Crystal record: TiZrSn2Sb2 (P4mm)

This crystal was built from HfZrSn2Sb2 (P4mm) by replacing Hf by Ti.

r2SCAN: meta-GGA DFT (our DFT code), gave the structure
HSE06: hybrid DFT (our DFT code), relaxed for itself
PBEsol: plane-wave DFT (our DFT code), relaxed for itself
PET-OMat-S: machine-learned potential, relaxed for itself

Computing times, on virtual CPUs of a shared AMD EPYC server
Method | k-points | One run
r2SCAN (our DFT code) | 10×10×5 | 81 s on 1 CPU
PBEsol (our DFT code) | 10×10×5 | 51 s on 1 CPU
TM (VASP) | 10×10×5 | not given
r2SCAN+SOC (our DFT code) | 10×10×5 | 1.9 min on 4 CPUs
HSE06 (our DFT code) | 8×8×4 | 86 s on 4 CPUs
PET-OMat-S | n/a | under 1 s on 1 CPU
PBEsol+DMFT (w2dynamics) | 10×10×4 | not given
One run is the wall time to compute the 6-atom cell from scratch, at fixed geometry with those k-points, plus any analysis of its bands, orbitals and charges, which differs between methods. DMFT's k-points and times are for primitive cells, which can have fewer atoms, and one run covers its bands and all the iterations of its loop.

HSE06 tends to make a metal's bands too wide and its moments too large, so a GGA is often nearer to measurement. The density of states is a broadened average over interpolated bands, and can be 20% or more from the value at the Fermi level itself.

data_TiZrSn2Sb2
_symmetry_space_group_name_H-M 'P4mm'
_symmetry_Int_Tables_number 99
_cell_length_a 3.991
_cell_length_b 3.991
_cell_length_c 8.648
_cell_angle_alpha 90
_cell_angle_beta 90
_cell_angle_gamma 90
loop_
_atom_site_label
_atom_site_fract_x
_atom_site_fract_y
_atom_site_fract_z
Zr1 0.5 0.5 0.4654
Sn1 0 0.5 0.7404
Sb1 0 0 0.3417
Sb2 0.5 0.5 0.1081
Ti1 0 0 0.9987

Property | r2SCAN | HSE06 | PBEsol | PET-OMat-S
Formation energy (eV/atom) | −0.400 | −0.418 | −0.441 | −0.352
Volume per atom (Å³) | 22.96 | 22.55 | 22.27 | 23.25
Bulk modulus (GPa) | n/a | 97 | 95 | 82
Density of states at E_F (states/eV per atom) | 0.46 | 0.38 | 0.48 | n/a
Shear modulus (GPa) | n/a | 63 | 61 | 44
Debye temperature from elasticity (K) | n/a | 335 | 330 | 284
Highest phonon at Γ (cm⁻¹) | 224 | 233 | 235 | 208

It has no band gap in r2SCAN, and the states at the Fermi level are mainly Ti d, Zr d and Sb p. It has none in HSE06 either. Dynamical mean-field theory (PBEsol+DMFT in w2dynamics; U = 3.7 eV and J = 0.57 eV on Ti d; a static U of 2 eV on Sb p) describes the paramagnet at 600 K. Such results depend on U and J, and some true Mott insulators stay metals. The paramagnet is a Fermi liquid. It has a mass enhancement of 1.1 and no large unscreened d moment.

At 0 K, r2SCAN finds no imaginary vibration at the zone centre.